Computed properties of KLaZrTiO6 (P2/m)

KLaZrTiO6 was derived from NaLaHf2O6 (Cmmm; itself made from SrHfO3 by substitution) by replacing Hf by Ti, then replacing 50% of the Ti by Zr in an ordered pattern, then replacing Na by K.

Structure relaxed by PBE in the program VASP. Also run on that structure: the hybrid HSE06 (our DFT code). Relaxed separately: PBE+U (our DFT code; an effective U of 4 eV on Ti d (orthogonalised atomic orbitals)).

Computing times, on virtual CPUs of a shared Intel Xeon (Granite Rapids) server
Method | k-points | One run
PBE (VASP) | 4×4×6 | not given
PBE+U (our DFT code) | 4×4×6 | 55 s on 1 CPU
r2SCAN (our DFT code) | 4×4×6 | 51 s on 1 CPU
HSE06 (our DFT code) | 3×2×3 | 82 s on 1 CPU
One run is the wall time to compute the 10-atom cell from scratch, at fixed geometry with those k-points, plus any analysis of its bands, orbitals and charges, which differs between methods.

A machine-learned potential finds that this structure, once disturbed, distorts and gains at least 27 meV per atom. The HSE06 k-mesh misses a band edge, which was reached by a step of 0.25 eV along the PBE bands.

The crystal is monoclinic, P2/m (No. 10), with a = 5.620 Å, b = 4.067 Å, c = 5.812 Å, β = 90.4°. Its sites are O 2n (0.212, 1/2, 0.199), 2n (0.728, 1/2, 0.253), 1c (0, 0, 1/2), 1d (1/2, 0, 0); K 1g (1/2, 0, 1/2); La 1a (0, 0, 0); Zr 1f (0, 1/2, 1/2); Ti 1e (1/2, 1/2, 0).

Method | Band gap (eV) | Formation energy (eV/atom) | Volume per atom (Å³) | Harmonic-mean electron mass (m_e)
PBE | 2.10 | −3.100 | 13.28 | n/a
HSE06 | 3.57 | n/a | n/a | n/a
PBE+U | 2.39 | n/a | 13.31 | 0.760

In PBE the gap is indirect; the valence edge is mainly O p; the conduction edge is mainly Ti d.

At 0 K, PBE in our DFT code finds it unstable, with imaginary vibration at the zone centre (down to 264i cm⁻¹).